Relaxed structures: GaAl2AsSb2

In GaAl2AsSb2, every Sb atom was replaced by N or Bi. Each began in the structure of GaAl2AsSb2, and the atoms and the lattice relaxed within its symmetry.

GaAl2AsSb2 (P3m1), relaxed in r2SCAN:
{"group": "P3m1", "cell": {"a": 4.235, "c": 20.945}, "sites": [["Al", "1a", 0, 0, 0.4994], ["Al", "1a", 0, 0, 0.8472], ["Al", "1c", "2/3", "1/3", 0.0007], ["Al", "1c", "2/3", "1/3", 0.6731], ["As", "1a", 0, 0, 0.9653], ["As", "1c", "2/3", "1/3", 0.119], ["Ga", "1a", 0, 0, 0.155], ["Ga", "1c", "2/3", "1/3", 0.327], ["Sb", "1a", 0, 0, 0.2824], ["Sb", "1a", 0, 0, 0.627], ["Sb", "1c", "2/3", "1/3", 0.4537], ["Sb", "1c", "2/3", "1/3", 0.8005]]}

GaAl2AsSb2 (P3m1), relaxed in PBEsol:
{"group": "P3m1", "cell": {"a": 4.224, "c": 20.881}, "sites": [["Al", "1a", 0, 0, 0.4994], ["Al", "1a", 0, 0, 0.8475], ["Al", "1c", "2/3", "1/3", 0.0009], ["Al", "1c", "2/3", "1/3", 0.6734], ["As", "1a", 0, 0, 0.9658], ["As", "1c", "2/3", "1/3", 0.1195], ["Ga", "1a", 0, 0, 0.1544], ["Ga", "1c", "2/3", "1/3", 0.3267], ["Sb", "1a", 0, 0, 0.2819], ["Sb", "1a", 0, 0, 0.627], ["Sb", "1c", "2/3", "1/3", 0.4533], ["Sb", "1c", "2/3", "1/3", 0.8007]]}

GaAl2AsN2 (P3m1), unstable to distortion according to a learned potential, relaxed in r2SCAN:
{"group": "P3m1", "cell": {"a": 3.177, "c": 19.844}, "sites": [["Al", "1a", 0, 0, 0.5203], ["Al", "1a", 0, 0, 0.7653], ["Al", "1c", "2/3", "1/3", 0.6428], ["Al", "1c", "2/3", "1/3", 0.9681], ["As", "1a", 0, 0, 0.8911], ["As", "1c", "2/3", "1/3", 0.0882], ["Ga", "1a", 0, 0, 0.2611], ["Ga", "1c", "2/3", "1/3", 0.394], ["N", "1a", 0, 0, 0.3655], ["N", "1a", 0, 0, 0.6178], ["N", "1c", "2/3", "1/3", 0.4957], ["N", "1c", "2/3", "1/3", 0.7404]]}

GaAl2AsN2 (P3m1), unstable to distortion according to a learned potential, relaxed in PBEsol:
{"group": "P3m1", "cell": {"a": 3.166, "c": 19.479}, "sites": [["Al", "1a", 0, 0, 0.5171], ["Al", "1a", 0, 0, 0.768], ["Al", "1c", "2/3", "1/3", 0.6425], ["Al", "1c", "2/3", "1/3", 0.9769], ["As", "1a", 0, 0, 0.896], ["As", "1c", "2/3", "1/3", 0.1005], ["Ga", "1a", 0, 0, 0.2524], ["Ga", "1c", "2/3", "1/3", 0.3882], ["N", "1a", 0, 0, 0.3587], ["N", "1a", 0, 0, 0.6165], ["N", "1c", "2/3", "1/3", 0.4915], ["N", "1c", "2/3", "1/3", 0.7419]]}

GaAl2AsBi2 (P3m1), relaxed in PBEsol:
{"group": "P3m1", "cell": {"a": 4.314, "c": 21.379}, "sites": [["Al", "1a", 0, 0, 0.5], ["Al", "1a", 0, 0, 0.8527], ["Al", "1c", "2/3", "1/3", 0.0003], ["Al", "1c", "2/3", "1/3", 0.6764], ["As", "1a", 0, 0, 0.9682], ["As", "1c", "2/3", "1/3", 0.1166], ["Bi", "1a", 0, 0, 0.2778], ["Bi", "1a", 0, 0, 0.6284], ["Bi", "1c", "2/3", "1/3", 0.4522], ["Bi", "1c", "2/3", "1/3", 0.8042], ["Ga", "1a", 0, 0, 0.1489], ["Ga", "1c", "2/3", "1/3", 0.3245]]}

GaAl2AsBi2 (P3m1), held on the lattice of GaAl2AsSb2, relaxed in r2SCAN:
{"group": "P3m1", "cell": {"a": 4.235, "c": 20.945}, "sites": [["Al", "1a", 0, 0, 0.5], ["Al", "1a", 0, 0, 0.8522], ["Al", "1c", "2/3", "1/3", 0.0006], ["Al", "1c", "2/3", "1/3", 0.6759], ["As", "1a", 0, 0, 0.9682], ["As", "1c", "2/3", "1/3", 0.1172], ["Bi", "1a", 0, 0, 0.278], ["Bi", "1a", 0, 0, 0.628], ["Bi", "1c", "2/3", "1/3", 0.4523], ["Bi", "1c", "2/3", "1/3", 0.8035], ["Ga", "1a", 0, 0, 0.1494], ["Ga", "1c", "2/3", "1/3", 0.3249]]}

GaAl2AsBi2 (P3m1), held on the lattice of GaAl2AsSb2, relaxed in PBEsol:
{"group": "P3m1", "cell": {"a": 4.224, "c": 20.881}, "sites": [["Al", "1a", 0, 0, 0.5], ["Al", "1a", 0, 0, 0.8532], ["Al", "1c", "2/3", "1/3", 0.0001], ["Al", "1c", "2/3", "1/3", 0.6766], ["As", "1a", 0, 0, 0.9693], ["As", "1c", "2/3", "1/3", 0.1171], ["Bi", "1a", 0, 0, 0.2772], ["Bi", "1a", 0, 0, 0.6281], ["Bi", "1c", "2/3", "1/3", 0.4518], ["Bi", "1c", "2/3", "1/3", 0.8041], ["Ga", "1a", 0, 0, 0.1484], ["Ga", "1c", "2/3", "1/3", 0.3244]]}
